Relaxed structures: La2Y2Lu2O9

One point defect at a time was put into La2Y2Lu2O9: O vacancy (next to 3 La, 3 Lu and 6 O); Lu-on-Y antisite (site 1 of 2). The perfect cell has 45 atoms. Its lattice was held, and the atoms relaxed.

La2Y2Lu2O9 (P3m1), relaxed in PBE:
{"group": "P3m1", "cell": {"a": 3.743, "c": 17.882}, "sites": [["La", "1a", 0, 0, 0.583], ["La", "1b", "1/3", "2/3", 0.081], ["Lu", "1a", 0, 0, 0.2511], ["Lu", "1a", 0, 0, 0.9127], ["O", "1a", 0, 0, 0.1252], ["O", "1a", 0, 0, 0.4441], ["O", "1a", 0, 0, 0.7886], ["O", "1b", "1/3", "2/3", 0.2227], ["O", "1b", "1/3", "2/3", 0.542], ["O", "1b", "1/3", "2/3", 0.8841], ["O", "1c", "2/3", "1/3", 0.3318], ["O", "1c", "2/3", "1/3", 0.6747], ["O", "1c", "2/3", "1/3", 0.9947], ["Y", "1b", "1/3", "2/3", 0.4097], ["Y", "1b", "1/3", "2/3", 0.7546]]}

A neutral O vacancy (next to 3 La, 3 Lu and 6 O) in La2Y2Lu2O9 (P3m1), 45-atom cell, relaxed in PBE:
{"group": "P31m", "cell": {"a": 6.484, "c": 17.882}, "sites": [["La", "3c", 0, 0.3334, 0.417], ["La", "3c", 0, 0.6575, 0.9164], ["Lu", "3c", 0, 0.3287, 0.7471], ["Lu", "3c", 0, 0.339, 0.0888], ["O", "1a", 0, 0, 0.3254], ["O", "1a", 0, 0, 0.6712], ["O", "2b", "1/3", "2/3", 0.0052], ["O", "2b", "1/3", "2/3", 0.3274], ["O", "2b", "1/3", "2/3", 0.6663], ["O", "3c", 0, 0.325, 0.8734], ["O", "3c", 0, 0.3309, 0.5562], ["O", "3c", 0, 0.3365, 0.2134], ["O", "3c", 0, 0.661, 0.776], ["O", "3c", 0, 0.6657, 0.4584], ["O", "3c", 0, 0.6717, 0.1172], ["Y", "3c", 0, 0.6634, 0.5896], ["Y", "3c", 0, 0.6688, 0.2466]]}

A neutral O vacancy (next to 3 La, 3 Lu and 6 O) in La2Y2Lu2O9 (P3m1), 45-atom cell, relaxed in r2SCAN:
{"group": "P31m", "cell": {"a": 6.454, "c": 17.712}, "sites": [["La", "3c", 0, 0.342, 0.0836], ["La", "3c", 0, 0.6665, 0.5829], ["Lu", "3c", 0, 0.6602, 0.9114], ["Lu", "3c", 0, 0.6706, 0.2534], ["O", "1a", 0, 0, 0.3291], ["O", "1a", 0, 0, 0.675], ["O", "2b", "1/3", "2/3", 0.3329], ["O", "2b", "1/3", "2/3", 0.6731], ["O", "2b", "1/3", "2/3", 0.9939], ["O", "3c", 0, 0.3281, 0.8831], ["O", "3c", 0, 0.3341, 0.541], ["O", "3c", 0, 0.3383, 0.2249], ["O", "3c", 0, 0.6634, 0.7869], ["O", "3c", 0, 0.6686, 0.4431], ["O", "3c", 0, 0.6745, 0.1274], ["Y", "3c", 0, 0.3312, 0.7534], ["Y", "3c", 0, 0.3359, 0.4093]]}

A neutral Lu-on-Y antisite (site 1 of 2) in La2Y2Lu2O9 (P3m1), 45-atom cell, relaxed in PBE:
{"group": "P31m", "cell": {"a": 6.484, "c": 17.882}, "sites": [["La", "1a", 0, 0, 0.9198], ["La", "2b", "1/3", "2/3", 0.9176], ["La", "3c", 0, 0.6672, 0.4173], ["Lu", "1a", 0, 0, 0.5896], ["Lu", "3c", 0, 0.6659, 0.0871], ["Lu", "3c", 0, 0.6742, 0.7477], ["O", "1a", 0, 0, 0.1155], ["O", "1a", 0, 0, 0.4597], ["O", "1a", 0, 0, 0.782], ["O", "2b", "1/3", "2/3", 0.1161], ["O", "2b", "1/3", "2/3", 0.4581], ["O", "2b", "1/3", "2/3", 0.7733], ["O", "3c", 0, 0.3138, 0.6674], ["O", "3c", 0, 0.3327, 0.3257], ["O", "3c", 0, 0.3345, 0.005], ["O", "3c", 0, 0.6651, 0.5563], ["O", "3c", 0, 0.6657, 0.8741], ["O", "3c", 0, 0.6666, 0.2114], ["Y", "1a", 0, 0, 0.2452], ["Y", "2b", "1/3", "2/3", 0.2455], ["Y", "2b", "1/3", "2/3", 0.5899]]}

A neutral Lu-on-Y antisite (site 1 of 2) in La2Y2Lu2O9 (P3m1), 45-atom cell, relaxed in r2SCAN:
{"group": "P31m", "cell": {"a": 6.454, "c": 17.712}, "sites": [["La", "1a", 0, 0, 0.0801], ["La", "2b", "1/3", "2/3", 0.0825], ["La", "3c", 0, 0.3329, 0.5825], ["Lu", "1a", 0, 0, 0.41], ["Lu", "3c", 0, 0.3258, 0.2527], ["Lu", "3c", 0, 0.3343, 0.9133], ["O", "1a", 0, 0, 0.2188], ["O", "1a", 0, 0, 0.5396], ["O", "1a", 0, 0, 0.8852], ["O", "2b", "1/3", "2/3", 0.2274], ["O", "2b", "1/3", "2/3", 0.5411], ["O", "2b", "1/3", "2/3", 0.8845], ["O", "3c", 0, 0.3334, 0.789], ["O", "3c", 0, 0.3338, 0.4428], ["O", "3c", 0, 0.3341, 0.1266], ["O", "3c", 0, 0.6652, 0.9946], ["O", "3c", 0, 0.6672, 0.6747], ["O", "3c", 0, 0.6852, 0.3322], ["Y", "1a", 0, 0, 0.755], ["Y", "2b", "1/3", "2/3", 0.4087], ["Y", "2b", "1/3", "2/3", 0.7546]]}
